Ag2Au2AsF (Fdd2)

The starting structure is that of LiAuS (Fddd), with Li replaced by Ag and S replaced by equal parts of As and F in one ordered arrangement.

PBEsol: plane-wave DFT (GPAW), gave the structure
SevenNet-l3i5: machine-learned potential, relaxed for itself

Computing times, on virtual CPUs of a shared AMD EPYC server
Method | k-points | One run
PBEsol (GPAW) | 5×5×5 | 4.5 min on 6 CPUs
SCAN (VASP) | 5×5×5 | not given
SevenNet-l3i5 | n/a | under 1 s on 1 CPU
One run is the wall time to compute the 12-atom cell from scratch, at fixed geometry with those k-points, plus any analysis of its bands, orbitals and charges, which differs between methods.

Property | PBEsol | SevenNet-l3i5
Formation energy (eV/atom) | −0.120 | −0.153
Volume per atom (Å³) | 17.87 | 18.86
Bulk modulus (GPa) | 82 | n/a
Shear modulus (GPa) | 8 | n/a
Debye temperature from elasticity (K) | 112 | n/a
Highest TO phonon at Γ (cm⁻¹) | 263 | 201

It has no band gap in PBEsol.

At 0 K, PBEsol finds no imaginary vibration at the zone centre, though SevenNet-l3i5 finds it unstable, with imaginary vibration at the zone centre (down to 125i cm⁻¹).

The crystal is orthorhombic (Fdd2). Its primitive cell in POSCAR format:
Ag2Au2AsF
1.0
0 7.1512 3.4722
4.3189 0 3.4722
4.3189 7.1512 0
F As Ag Au
2 2 4 4
Direct
0.9979 0.9979 0.5021
0.7479 0.7479 0.2521
0.4377 0.4377 0.0623
0.1877 0.1877 0.8123
0.1847 0.8765 0.1486
0.8765 0.1847 0.7902
0.1014 0.4598 0.0653
0.4598 0.1014 0.3735
0.6825 0.5706 0.6032
0.5706 0.6825 0.1436
0.6468 0.1064 0.5675
0.1064 0.6468 0.6794